Fe2CoNi (Cm)

The starting structure is that of Ni (Fm-3m), with 1/2 of the Ni replaced by Fe and 1/4 of the Ni replaced by Co in one ordered arrangement.

Method
The DFT code relaxed the cell in PBE, with the DFT code's soft PAW datasets, plane waves to 420 eV, Gaussian smearing of 0.1 eV. That geometry also served for r2SCAN+rVV10. A copy was also relaxed with the machine-learned potential SevenNet-0.

Computing times, on virtual CPUs of a shared Intel Xeon (Granite Rapids) server
Method | k-points | Work | Runs | Total CPU time
PBE | 7×4×1 or 16×16×9 | 5 cells of 4 to 24 atoms, relaxed | 20 | 6.2 h
r2SCAN+rVV10 | 7×4×1 or 16×16×9 | 5 cells of 4 to 24 atoms, fixed geometry | 5 | 4.1 h
SevenNet-0 | n/a | 5 cells of 4 to 24 atoms, relaxed, some with phonons and elastic constants | 104 | 0.6 min
This crystal was computed as one of a series. A total includes any relaxation, mostly from another method's geometry, and further runs for band edges, spin states, other properties or references, whose cells and meshes can differ.

The Fermi velocity is from interpolated bands, which at times puts it 10 to 20% too low. The density of states is a broadened average over interpolated bands, and can be 20% or more from the value at the Fermi level itself. Bulk Fe2CoNi was computed with parallel spins. At its relaxed geometry under PBE, the lower of two antiparallel starts ends about 75 meV per magnetic atom higher, and no other order was tried.

Structure
The crystal is monoclinic (Cm). Its primitive cell in extended XYZ format, in Å:
4
Lattice="4.2009 -1.2528 0.0229 4.2009 1.2528 0.0229 -0.7402 0 4.3168" pbc="T T T"
Fe 3.822 0 2.139
Fe 1.573 0 3.297
Co 6.073 0 1.125
Ni -0.716 0 4.3

Properties
Property | PBE | SevenNet-0 | r2SCAN+rVV10
Formation energy (eV/atom) | 0.011 | −0.055 | n/a
Spin moment per atom (μB) | 1.86 | n/a | 2.04
Volume per atom (Å³) | 11.37 | 11.02 | n/a
Bulk modulus (GPa) | n/a | 110 | n/a
Density of states at E_F (states/eV per atom) | 0.89 | n/a | 0.68
Mean Fermi velocity (10⁵ m/s) | 2.7 | n/a | 3.6

It has no band gap in PBE, and the states at the Fermi level are mainly Fe d and Co d. The force field EAM disagrees on the bulk modulus, giving 144 GPa.

Stability
At 0 K, SevenNet-0 finds no imaginary vibration in a supercell of 32 atoms.